Relaxed structures: Hf4InSn

In Hf4InSn, every Sn atom was replaced by Al, Ga, Ge or Bi. Each began in the structure of Hf4InSn, and the atoms and the lattice relaxed within its symmetry.

Hf4InSn (Cmmm), unstable to distortion according to a learned potential, relaxed in PBEsol (VASP):
{"group": "Cmmm", "cell": {"a": 5.068, "b": 9.897, "c": 5.061}, "sites": [["Hf", "4i", 0, 0.3337, 0], ["Hf", "4j", 0, 0.1659, 0.5], ["In", "2a", 0, 0, 0], ["Sn", "2c", 0, 0.5, 0.5]]}

Hf4InSn (Cmmm), unstable to distortion according to a learned potential, relaxed in GAM (VASP):
{"group": "Cmmm", "cell": {"a": 5.108, "b": 10.139, "c": 5.104}, "sites": [["Hf", "4i", 0, 0.3342, 0], ["Hf", "4j", 0, 0.1662, 0.5], ["In", "2a", 0, 0, 0], ["Sn", "2c", 0, 0.5, 0.5]]}

Hf4InAl (Cmmm), relaxed in PBEsol (VASP):
{"group": "Cmmm", "cell": {"a": 4.772, "b": 10.842, "c": 4.769}, "sites": [["Al", "2c", 0, 0.5, 0.5], ["Hf", "4i", 0, 0.3363, 0], ["Hf", "4j", 0, 0.1644, 0.5], ["In", "2a", 0, 0, 0]]}

Hf4InAl (Cmmm), relaxed in GAM (VASP):
{"group": "Cmmm", "cell": {"a": 4.857, "b": 10.771, "c": 4.857}, "sites": [["Al", "2c", 0, 0.5, 0.5], ["Hf", "4i", 0, 0.3372, 0], ["Hf", "4j", 0, 0.1633, 0.5], ["In", "2a", 0, 0, 0]]}

Hf4InGa (Cmmm), relaxed in PBEsol (VASP):
{"group": "Cmmm", "cell": {"a": 4.782, "b": 10.666, "c": 4.786}, "sites": [["Ga", "2c", 0, 0.5, 0.5], ["Hf", "4i", 0, 0.3371, 0], ["Hf", "4j", 0, 0.1624, 0.5], ["In", "2a", 0, 0, 0]]}

Hf4InGa (Cmmm), relaxed in GAM (VASP):
{"group": "Cmmm", "cell": {"a": 4.863, "b": 10.738, "c": 4.865}, "sites": [["Ga", "2c", 0, 0.5, 0.5], ["Hf", "4i", 0, 0.3372, 0], ["Hf", "4j", 0, 0.1626, 0.5], ["In", "2a", 0, 0, 0]]}

Hf4InGe (Cmmm), unstable to distortion according to a learned potential, relaxed in PBEsol (VASP):
{"group": "Cmmm", "cell": {"a": 4.966, "b": 9.806, "c": 4.953}, "sites": [["Ge", "2c", 0, 0.5, 0.5], ["Hf", "4i", 0, 0.3379, 0], ["Hf", "4j", 0, 0.1618, 0.5], ["In", "2a", 0, 0, 0]]}

Hf4InGe (Cmmm), unstable to distortion according to a learned potential, relaxed in GAM (VASP):
{"group": "Cmmm", "cell": {"a": 4.991, "b": 10.07, "c": 4.985}, "sites": [["Ge", "2c", 0, 0.5, 0.5], ["Hf", "4i", 0, 0.3382, 0], ["Hf", "4j", 0, 0.1618, 0.5], ["In", "2a", 0, 0, 0]]}

Hf4InBi (Cmmm), relaxed in GAM (VASP):
{"group": "Cmmm", "cell": {"a": 5.217, "b": 10.021, "c": 5.216}, "sites": [["Bi", "2c", 0, 0.5, 0.5], ["Hf", "4i", 0, 0.3319, 0], ["Hf", "4j", 0, 0.1654, 0.5], ["In", "2a", 0, 0, 0]]}

Hf4InAl (Cmmm), held on the lattice of Hf4InSn, relaxed in r2SCAN (VASP):
{"group": "Cmmm", "cell": {"a": 5.101, "b": 9.99, "c": 5.094}, "sites": [["Al", "2c", 0, 0.5, 0.5], ["Hf", "4i", 0, 0.3367, 0], ["Hf", "4j", 0, 0.1654, 0.5], ["In", "2a", 0, 0, 0]]}

Hf4InAl (Cmmm), held on the lattice of Hf4InSn, relaxed in PBEsol (VASP):
{"group": "Cmmm", "cell": {"a": 5.068, "b": 9.897, "c": 5.061}, "sites": [["Al", "2c", 0, 0.5, 0.5], ["Hf", "4i", 0, 0.3366, 0], ["Hf", "4j", 0, 0.1656, 0.5], ["In", "2a", 0, 0, 0]]}

Hf4InAl (Cmmm), held on the lattice of Hf4InSn, relaxed in GAM (VASP):
{"group": "Cmmm", "cell": {"a": 5.108, "b": 10.139, "c": 5.104}, "sites": [["Al", "2c", 0, 0.5, 0.5], ["Hf", "4i", 0, 0.3371, 0], ["Hf", "4j", 0, 0.1645, 0.5], ["In", "2a", 0, 0, 0]]}
